Relaxed structures: MgC2

Films of MgC2 with (110) faces were cut to different thicknesses. Each has the bulk's composition, and bare surfaces. The in-plane lattice was held at the bulk's, and all atoms relaxed.

The (110) surface of MgC2 (P42/mnm), 5.5 Å film, relaxed in HSE06 (our DFT code):
12
Lattice="4.9471 0 0 0 5.5555 0 0 0 17.0271" pbc="T T F"
C 0 0 6.473
C 2.474 2.155 7.093
C 2.474 3.4 7.093
Mg 0 2.778 7.173
Mg 2.474 0 7.331
C 0 0 7.725
C 0 2.778 9.302
Mg 2.474 2.778 9.696
Mg 0 0 9.854
C 2.474 0.622 9.934
C 2.474 4.933 9.934
C 0 2.778 10.554

The (110) surface of MgC2 (P42/mnm), 5.5 Å film, relaxed in PBEsol (Quantum ESPRESSO):
12
Lattice="4.9091 0 0 0 5.5457 0 0 0 17.0271" pbc="T T F"
C 0 0 6.489
C 2.455 2.144 7.097
Mg 0 2.773 7.145
C 2.455 3.402 7.097
Mg 2.455 0 7.348
C 0 0 7.754
C 0 2.773 9.274
Mg 2.455 2.773 9.679
Mg 0 0 9.882
C 2.455 0.629 9.931
C 2.455 4.917 9.931
C 0 2.773 10.538

The (110) surface of MgC2 (P42/mnm), 5.5 Å film, relaxed in r2SCAN (our DFT code):
12
Lattice="4.934 0 0 0 5.5668 0 0 0 17.0271" pbc="T T F"
C 0 0 6.477
C 2.467 2.16 7.091
C 2.467 3.407 7.091
Mg 0 2.783 7.161
Mg 2.467 0 7.328
C 0 0 7.731
C 0 2.783 9.296
Mg 2.467 2.783 9.699
Mg 0 0 9.866
C 2.467 0.624 9.936
C 2.467 4.943 9.936
C 0 2.783 10.55

The (110) surface of MgC2 (P42/mnm), 5.5 Å film, relaxed in r2SCAN+rVV10 (our DFT code):
12
Lattice="4.9114 0 0 0 5.5571 0 0 0 17.0271" pbc="T T F"
C 0 0 6.481
C 2.456 2.155 7.092
C 2.456 3.402 7.092
Mg 0 2.779 7.156
Mg 2.456 0 7.334
C 0 0 7.735
C 0 2.779 9.292
Mg 2.456 2.779 9.693
Mg 0 0 9.871
C 2.456 0.624 9.935
C 2.456 4.933 9.935
C 0 2.779 10.546

The (110) surface of MgC2 (P42/mnm), 8.3 Å film, relaxed in HSE06 (our DFT code):
18
Lattice="4.9471 0 0 0 5.5555 0 0 0 19.8014" pbc="T T F"
C 0 0 6.501
C 2.474 2.155 7.048
C 2.474 3.4 7.048
Mg 0 2.778 7.146
Mg 2.474 0 7.241
C 0 0 7.753
C 0 2.778 9.28
Mg 0 0 9.901
C 2.474 0.621 9.901
Mg 2.474 2.778 9.901
C 2.474 4.935 9.901
C 0 2.778 10.521
C 0 0 12.049
Mg 2.474 0 12.56
Mg 0 2.778 12.656
C 2.474 2.155 12.754
C 2.474 3.4 12.754
C 0 0 13.3

The (110) surface of MgC2 (P42/mnm), 8.3 Å film, relaxed in PBEsol (Quantum ESPRESSO):
18
Lattice="4.9091 0 0 0 5.5457 0 0 0 19.8014" pbc="T T F"
C 0 0 6.496
C 2.455 2.144 7.072
Mg 0 2.773 7.141
C 2.455 3.402 7.072
Mg 2.455 0 7.263
C 0 0 7.761
C 0 2.773 9.273
Mg 0 0 9.901
C 2.455 0.628 9.901
Mg 2.455 2.773 9.901
C 2.455 4.918 9.901
C 0 2.773 10.528
C 0 0 12.041
Mg 2.455 0 12.539
C 2.455 2.144 12.729
Mg 0 2.773 12.661
C 2.455 3.402 12.729
C 0 0 13.305

The (110) surface of MgC2 (P42/mnm), 8.3 Å film, relaxed in r2SCAN (our DFT code):
18
Lattice="4.934 0 0 0 5.5668 0 0 0 19.8014" pbc="T T F"
C 0 0 6.495
C 2.467 2.16 7.046
C 2.467 3.407 7.046
Mg 0 2.783 7.139
Mg 2.467 0 7.24
C 0 0 7.749
C 0 2.783 9.279
Mg 0 0 9.901
C 2.467 0.622 9.901
Mg 2.467 2.783 9.901
C 2.467 4.944 9.901
C 0 2.783 10.523
C 0 0 12.053
Mg 2.467 0 12.562
Mg 0 2.783 12.663
C 2.467 2.16 12.755
C 2.467 3.407 12.755
C 0 0 13.306

The (110) surface of MgC2 (P42/mnm), 8.3 Å film, relaxed in r2SCAN+rVV10 (our DFT code):
18
Lattice="4.9114 0 0 0 5.5571 0 0 0 19.8014" pbc="T T F"
C 0 0 6.497
C 2.456 2.155 7.058
Mg 0 2.779 7.139
C 2.456 3.402 7.058
Mg 2.456 0 7.252
C 0 0 7.751
C 0 2.779 9.278
Mg 0 0 9.901
C 2.456 0.622 9.901
Mg 2.456 2.779 9.901
C 2.456 4.935 9.901
C 0 2.779 10.523
C 0 0 12.051
Mg 2.456 0 12.549
C 2.456 2.155 12.743
Mg 0 2.779 12.663
C 2.456 3.402 12.743
C 0 0 13.305

The (110) surface of MgC2 (P42/mnm), 11.1 Å film, relaxed in HSE06 (our DFT code):
24
Lattice="4.9471 0 0 0 5.5555 0 0 0 22.5758" pbc="T T F"
C 0 0 6.488
C 2.474 2.155 7.039
C 2.474 3.4 7.039
Mg 0 2.778 7.133
Mg 2.474 0 7.29
C 0 0 7.74
C 0 2.778 9.276
Mg 2.474 2.778 9.638
C 2.474 0.621 9.821
C 2.474 4.934 9.821
Mg 0 0 9.898
C 0 2.778 10.518
C 0 0 12.058
Mg 0 2.778 12.678
C 2.474 2.157 12.755
C 2.474 3.399 12.755
Mg 2.474 0 12.938
C 0 0 13.3
C 0 2.778 14.836
Mg 2.474 2.778 15.286
Mg 0 0 15.442
C 2.474 0.623 15.537
C 2.474 4.933 15.537
C 0 2.778 16.088

The (110) surface of MgC2 (P42/mnm), 11.1 Å film, relaxed in PBEsol (Quantum ESPRESSO):
24
Lattice="4.9091 0 0 0 5.5457 0 0 0 22.5758" pbc="T T F"
C 0 0 6.498
C 2.455 2.144 7.06
Mg 0 2.773 7.12
C 2.455 3.402 7.06
Mg 2.455 0 7.313
C 0 0 7.763
C 0 2.773 9.258
Mg 2.455 2.773 9.659
C 2.455 0.628 9.841
C 2.455 4.918 9.841
Mg 0 0 9.912
C 0 2.773 10.514
C 0 0 12.062
C 2.455 2.145 12.735
Mg 0 2.773 12.663
C 2.455 3.401 12.735
Mg 2.455 0 12.917
C 0 0 13.318
C 0 2.773 14.813
Mg 2.455 2.773 15.262
Mg 0 0 15.456
C 2.455 0.629 15.516
C 2.455 4.917 15.516
C 0 2.773 16.078

The (110) surface of MgC2 (P42/mnm), 11.1 Å film, relaxed in r2SCAN (our DFT code):
24
Lattice="4.934 0 0 0 5.5668 0 0 0 22.5758" pbc="T T F"
C 0 0 6.484
C 2.467 2.159 7.037
C 2.467 3.407 7.037
Mg 0 2.783 7.12
Mg 2.467 0 7.288
C 0 0 7.738
C 0 2.783 9.267
Mg 2.467 2.783 9.643
C 2.467 0.623 9.824
C 2.467 4.944 9.824
Mg 0 0 9.9
C 0 2.783 10.512
C 0 0 12.064
Mg 0 2.783 12.675
C 2.467 2.161 12.751
C 2.467 3.406 12.751
Mg 2.467 0 12.933
C 0 0 13.309
C 0 2.783 14.837
Mg 2.467 2.783 15.288
Mg 0 0 15.456
C 2.467 0.624 15.539
C 2.467 4.943 15.539
C 0 2.783 16.091

The (110) surface of MgC2 (P42/mnm), 11.1 Å film, relaxed in r2SCAN+rVV10 (our DFT code):
24
Lattice="4.9114 0 0 0 5.5571 0 0 0 22.5758" pbc="T T F"
C 0 0 6.489
C 2.456 2.155 7.054
Mg 0 2.779 7.123
C 2.456 3.403 7.054
Mg 2.456 0 7.302
C 0 0 7.744
C 0 2.779 9.269
Mg 2.456 2.779 9.672
C 2.456 0.623 9.841
C 2.456 4.934 9.841
Mg 0 0 9.903
C 0 2.779 10.514
C 0 0 12.062
C 2.456 2.156 12.734
Mg 0 2.779 12.673
C 2.456 3.401 12.734
Mg 2.456 0 12.904
C 0 0 13.307
C 0 2.779 14.832
Mg 2.456 2.779 15.274
Mg 0 0 15.453
C 2.456 0.624 15.522
C 2.456 4.933 15.522
C 0 2.779 16.086

The (110) surface of MgC2 (P42/mnm), 13.9 Å film, relaxed in HSE06 (our DFT code):
30
Lattice="4.9471 0 0 0 5.5555 0 0 0 25.3501" pbc="T T F"
C 0 0 6.493
C 2.474 2.155 7.052
Mg 0 2.778 7.144
C 2.474 3.4 7.052
Mg 2.474 0 7.265
C 0 0 7.745
C 0 2.778 9.281
Mg 2.474 2.778 9.806
Mg 0 0 9.893
C 2.474 0.621 9.869
C 2.474 4.935 9.869
C 0 2.778 10.522
C 0 0 12.054
Mg 2.474 0 12.675
C 2.474 2.157 12.675
Mg 0 2.778 12.675
C 2.474 3.399 12.675
C 0 0 13.296
C 0 2.778 14.828
Mg 0 0 15.457
C 2.474 0.621 15.481
Mg 2.474 2.778 15.544
C 2.474 4.935 15.481
C 0 2.778 16.07
C 0 0 17.605
Mg 2.474 0 18.085
Mg 0 2.778 18.206
C 2.474 2.155 18.298
C 2.474 3.4 18.298
C 0 0 18.857

The (110) surface of MgC2 (P42/mnm), 13.9 Å film, relaxed in PBEsol (Quantum ESPRESSO):
30
Lattice="4.9091 0 0 0 5.5457 0 0 0 25.3501" pbc="T T F"
C 0 0 6.494
C 2.455 2.144 7.077
Mg 0 2.773 7.137
C 2.455 3.402 7.077
Mg 2.455 0 7.289
C 0 0 7.758
C 0 2.773 9.271
Mg 2.455 2.773 9.805
Mg 0 0 9.9
C 2.455 0.628 9.88
C 2.455 4.918 9.88
C 0 2.773 10.527
C 0 0 12.047
Mg 2.455 0 12.675
C 2.455 2.145 12.675
Mg 0 2.773 12.675
C 2.455 3.401 12.675
C 0 0 13.303
C 0 2.773 14.823
Mg 0 0 15.45
C 2.455 0.628 15.47
Mg 2.455 2.773 15.545
C 2.455 4.918 15.47
C 0 2.773 16.079
C 0 0 17.592
Mg 2.455 0 18.061
Mg 0 2.773 18.213
C 2.455 2.144 18.273
C 2.455 3.402 18.273
C 0 0 18.856

The (110) surface of MgC2 (P42/mnm), 13.9 Å film, relaxed in r2SCAN (our DFT code):
30
Lattice="4.934 0 0 0 5.5668 0 0 0 25.3501" pbc="T T F"
C 0 0 6.483
C 2.467 2.16 7.045
C 2.467 3.407 7.045
Mg 0 2.783 7.13
Mg 2.467 0 7.257
C 0 0 7.737
C 0 2.783 9.272
Mg 2.467 2.783 9.804
Mg 0 0 9.89
C 2.467 0.622 9.866
C 2.467 4.944 9.866
C 0 2.783 10.517
C 0 0 12.053
Mg 2.467 0 12.675
C 2.467 2.161 12.675
Mg 0 2.783 12.675
C 2.467 3.406 12.675
C 0 0 13.298
C 0 2.783 14.833
Mg 0 0 15.461
C 2.467 0.622 15.484
Mg 2.467 2.783 15.546
C 2.467 4.944 15.484
C 0 2.783 16.078
C 0 0 17.613
Mg 2.467 0 18.093
Mg 0 2.783 18.22
C 2.467 2.16 18.305
C 2.467 3.407 18.305
C 0 0 18.867

The (110) surface of MgC2 (P42/mnm), 13.9 Å film, relaxed in r2SCAN+rVV10 (our DFT code):
30
Lattice="4.9114 0 0 0 5.5571 0 0 0 25.3501" pbc="T T F"
C 0 0 6.489
C 2.456 2.155 7.061
Mg 0 2.779 7.133
C 2.456 3.402 7.061
Mg 2.456 0 7.274
C 0 0 7.743
C 0 2.779 9.275
Mg 2.456 2.779 9.818
Mg 0 0 9.893
C 2.456 0.623 9.877
C 2.456 4.935 9.877
C 0 2.779 10.52
C 0 0 12.052
Mg 2.456 0 12.675
C 2.456 2.156 12.675
Mg 0 2.779 12.675
C 2.456 3.401 12.675
C 0 0 13.298
C 0 2.779 14.83
Mg 0 0 15.457
C 2.456 0.623 15.473
Mg 2.456 2.779 15.532
C 2.456 4.935 15.473
C 0 2.779 16.075
C 0 0 17.607
Mg 2.456 0 18.076
Mg 0 2.779 18.217
C 2.456 2.155 18.289
C 2.456 3.402 18.289
C 0 0 18.861
